Relaxed structures from a DFT study of Cl on Te's site in MoTe2 (P63/mmc)

They can include metastable forms and reference structures, such as a clean host or a free molecule. Learned potentials proposed many of the starting structures, and made any amorphous part.

A periodic cell (ClMo18Te35, net moment 1 μB), relaxed in DD-RSH-CAM:
54
Lattice="10.6266 0 0 5.3133 9.2029 0 0 0 14.1809" pbc="T T T"
Te 1.781 1.019 1.766
Te 5.317 1.024 1.771
Te 8.851 1.018 1.768
Te 3.544 4.091 1.768
Te 7.089 4.091 1.768
Te 10.63 4.095 1.762
Te 5.315 7.157 1.771
Te 8.86 7.158 1.772
Te 12.4 7.159 1.772
Mo 3.541 2.042 3.545
Mo 7.083 2.043 3.546
Mo 10.626 2.041 3.529
Mo 5.312 5.106 3.545
Mo 8.855 5.106 3.544
Mo 12.394 5.107 3.543
Mo 7.082 8.176 3.545
Mo 10.625 8.178 3.547
Mo 14.167 8.174 3.547
Te 1.768 1.027 5.312
Te 5.317 1.026 5.321
Te 8.866 1.027 5.313
Te 3.543 4.091 5.32
Te 7.091 4.091 5.322
Te 10.63 4.082 5.315
Te 5.317 7.156 5.319
Te 8.858 7.156 5.319
Te 12.401 7.156 5.319
Te 5.311 5.106 8.848
Te 7.058 8.207 8.829
Te 10.627 8.213 8.799
Te 14.202 8.2 8.829
Te 3.496 2.035 8.877
Te 7.127 2.05 8.864
Te 8.909 5.1 8.886
Te 12.335 5.104 8.897
Cl 10.618 1.947 9.104
Mo 1.67 1.029 10.637
Mo 5.333 1.02 10.603
Mo 8.941 1.033 10.636
Mo 10.626 3.838 10.634
Mo 3.539 4.092 10.625
Mo 7.091 4.094 10.623
Mo 5.326 7.165 10.624
Mo 8.856 7.255 10.601
Mo 12.418 7.259 10.602
Te 8.916 5.126 12.335
Te 12.33 5.125 12.335
Te 3.518 2.025 12.365
Te 7.103 2.039 12.377
Te 5.314 5.106 12.4
Te 7.084 8.19 12.404
Te 10.625 8.209 12.402
Te 14.178 8.185 12.409
Te 10.62 1.967 12.552

A periodic cell (ClMo18Te35, charge -1), relaxed in DD-RSH-CAM:
54
Lattice="10.6266 0 0 5.3133 9.2029 0 0 0 14.1809" pbc="T T T"
Te 1.784 1.021 1.767
Te 5.317 1.025 1.771
Te 8.849 1.017 1.772
Te 3.547 4.089 1.768
Te 7.087 4.091 1.767
Te 10.63 4.095 1.759
Te 5.314 7.157 1.769
Te 8.859 7.158 1.777
Te 12.4 7.159 1.773
Mo 3.544 2.042 3.549
Mo 7.079 2.047 3.549
Mo 10.629 2.045 3.529
Mo 5.314 5.109 3.548
Mo 8.855 5.102 3.546
Mo 12.394 5.105 3.545
Mo 7.078 8.178 3.547
Mo 10.627 8.181 3.55
Mo 14.168 8.17 3.55
Te 1.768 1.029 5.317
Te 5.318 1.028 5.326
Te 8.867 1.028 5.314
Te 3.544 4.091 5.324
Te 7.09 4.092 5.328
Te 10.631 4.082 5.319
Te 5.318 7.157 5.326
Te 8.855 7.155 5.321
Te 12.401 7.153 5.324
Te 5.308 5.092 8.843
Te 7.043 8.216 8.834
Te 10.639 8.22 8.785
Te 3.485 2.029 8.899
Te 7.142 2.06 8.861
Te 8.949 5.101 8.928
Te 12.305 5.099 8.927
Te 14.202 8.207 8.856
Cl 10.608 1.935 9.001
Mo 5.362 1.004 10.6
Mo 1.591 1.054 10.637
Mo 8.987 1.069 10.638
Mo 10.644 3.717 10.64
Mo 3.538 4.104 10.626
Mo 7.089 4.095 10.622
Mo 5.329 7.146 10.624
Mo 8.874 7.309 10.598
Mo 12.386 7.284 10.6
Te 3.508 2.014 12.339
Te 8.955 5.132 12.289
Te 12.297 5.122 12.304
Te 7.116 2.046 12.375
Te 5.313 5.095 12.406
Te 7.074 8.201 12.395
Te 10.635 8.214 12.408
Te 14.178 8.192 12.382
Te 10.613 1.957 12.614

A periodic cell (ClMo18Te35, net moment 1 μB), relaxed in DD-RSH-CAM:
54
Lattice="10.6266 0 0 5.3133 9.2029 0 0 0 14.1809" pbc="T T T"
Te 1.778 1.019 1.763
Te 5.314 1.02 1.771
Te 8.85 1.018 1.766
Te 3.544 4.088 1.768
Te 7.084 4.09 1.77
Te 10.629 4.096 1.766
Te 5.316 7.158 1.768
Te 8.858 7.158 1.772
Te 12.402 7.156 1.77
Mo 3.538 2.039 3.545
Mo 7.08 2.04 3.545
Mo 10.625 2.039 3.529
Mo 5.309 5.109 3.545
Mo 8.852 5.106 3.544
Mo 12.396 5.106 3.544
Mo 7.081 8.177 3.544
Mo 10.626 8.173 3.546
Mo 14.168 8.174 3.545
Te 1.766 1.026 5.315
Te 5.315 1.021 5.318
Te 8.864 1.026 5.312
Te 3.543 4.087 5.32
Te 7.085 4.088 5.319
Te 10.629 4.081 5.312
Te 5.317 7.159 5.321
Te 8.856 7.156 5.319
Te 12.403 7.155 5.32
Te 7.128 2.055 8.825
Te 5.315 5.104 8.848
Te 8.874 5.067 8.829
Te 10.658 8.16 8.801
Te 3.511 1.99 8.898
Te 12.372 5.071 8.871
Te 7.104 8.22 8.881
Te 14.2 8.203 8.86
Cl 10.551 2.07 9.103
Mo 5.42 0.991 10.602
Mo 1.564 1.13 10.635
Mo 8.915 1.077 10.635
Mo 10.595 3.987 10.634
Mo 3.544 4.083 10.624
Mo 7.106 4.088 10.621
Mo 8.937 7.104 10.599
Mo 5.325 7.156 10.622
Mo 12.411 7.17 10.602
Te 3.528 1.974 12.334
Te 7.131 8.21 12.341
Te 7.105 2.041 12.41
Te 5.317 5.105 12.397
Te 8.876 5.095 12.399
Te 12.372 5.094 12.365
Te 10.653 8.157 12.399
Te 14.178 8.187 12.379
Te 10.568 2.062 12.55
